Orthorhombic BaCaLi2Zn2 from first principles

This crystal was modelled from BaCaMg2Zn2 (Amm2; itself made from CaMg2 by substitution) by replacing Mg by Li.

We optimised the atoms and lattice with plane-wave PBE in VASP, keeping the symmetry. We then ran SCAN (GPAW) on the result. For comparison we relaxed it with the machine-learned potential SevenNet-0.

Computing times, on virtual CPUs of a shared server
Method | k-points | One run
PBE (VASP) | 4×6×6 | not given
SCAN (GPAW) | 4×6×6 | 8.2 min on 8 CPUs
SevenNet-0 | n/a | under 1 s on 1 CPU
One run is the wall time to compute the 12-atom cell from scratch, at fixed geometry with those k-points, plus any analysis of its bands, orbitals and charges, which differs between methods.

The density of states is a broadened average over interpolated bands, and can be 20% or more from the value at the Fermi level itself.

data_BaCaLi2Zn2
_symmetry_space_group_name_H-M 'Amm2'
_symmetry_Int_Tables_number 38
_cell_length_a 9.547
_cell_length_b 6.075
_cell_length_c 10.501
_cell_angle_alpha 90
_cell_angle_beta 90
_cell_angle_gamma 90
loop_
_atom_site_label
_atom_site_fract_x
_atom_site_fract_y
_atom_site_fract_z
Li1 0 0.2601 0.4239
Li2 0.5 0.2282 0.0699
Ca1 0.3107 0 0.3287
Zn1 0.5 0 0.842
Zn2 0 0 0.1632
Zn3 0.2481 0 0.003
Ba1 0.203 0 0.6719

At 0 K, SevenNet-0 finds no imaginary vibration in a supercell of 48 atoms.

Property | PBE | SevenNet-0 | SCAN
Formation energy (eV/atom) | −0.102 | −0.140 | n/a
Volume per atom (Å³) | 25.38 | 25.98 | n/a
Bulk modulus (GPa) | n/a | 20 | n/a
Density of states within 0.4 eV of E_F (states/eV per atom) | 0.70 | n/a | 0.64

It has no band gap in PBE.